Crystal record: Mg2Tb3Nd5Ni2 (F-43m)

The starting structure is that of MgNd4Pt (F-43m), with the Nd on one of its sites replaced by Tb, and Pt replaced by Ni.

VASP relaxed the atoms and the lattice in PBE, with PBE PAW potentials (Mg, Ni_pv, Nd_3, Tb_3), a 520 eV cutoff, Gaussian smearing of 0.1 eV and 3×3×3 k-points along the computed cell's own vectors. The spins are collinear and spin–orbit coupling is left out, so no moment has an orbital part. An atom's moment is the part within a sphere round it, so the atoms' moments needn't add up to the cell's.

Computing times, on virtual CPUs of a shared Intel Xeon server
Method | k-points | Work | Runs | Total CPU time
PBE (VASP) | 3×3×3 | 1 cell of 24 atoms, relaxed | 4 | 2.5 h
A total includes any relaxation, mostly from another method's geometry, and further runs for band edges, spin states, other properties or references, whose cells and meshes can differ.

The 4f electrons of Nd are frozen in the core, as in Nd³⁺, so no computed moment includes theirs. By Hund's rules the free ion has 3.27 μB, from spin and orbit together, and a crystal's field can lower that. The 4f electrons of Tb are frozen in the core, as in Tb³⁺, so no computed moment includes theirs. By Hund's rules the free ion has 9 μB, from spin and orbit together, and a crystal's field can lower that. The PBE formation energy is against the pure elements, each relaxed by the same method, and has no fitted corrections. In a test on known compounds, such values lay typically 0.05 eV per atom from measured enthalpies, and over 0.18 in one case of ten. It doesn't show whether the crystal is stable against other compounds.

The crystal is cubic, F-43m (No. 216), with a = 13.879 Å. These and the sites are of the conventional cell, and the computed one has 24 atoms.

Element | Site | Position | Spin moment in PBE, without the 4f electrons of Nd and Tb (μB)
Mg | 16e | 0.1711, 0.1711, 0.8289 | 0.00
Ni | 16e | 0.1095, 0.1095, 0.3905 | 0.00
Nd | 16e | 0.0970, 0.0970, 0.5970 | 0.00
Nd | 24f | 0, 0, 0.1865 | 0.00
Tb | 24g | 0.0644, 1/4, 1/4 | 0.00

Net spin moment of the 24-atom cell, without the 4f electrons of Nd and Tb: PBE gives 0.00 μB
Formation energy: PBE gives −0.181 eV/atom
Volume: PBE gives 27.85 Å³ per atom

In PBE the state given has no atom with a moment of 0.1 μB or more, and no gap or one of under 0.1 eV. Its spins started with sizes of 1.5 μB on Ni. The crystal was first relaxed from a start with parallel spins, and two other patterns of signs were then tried at that geometry. Both ended with much the same moments as the first. An order that wasn't tried may lie lower. The relaxation kept the symmetry of the atoms and their starting spins. Any distortions of under 0.02 Å were then averaged out.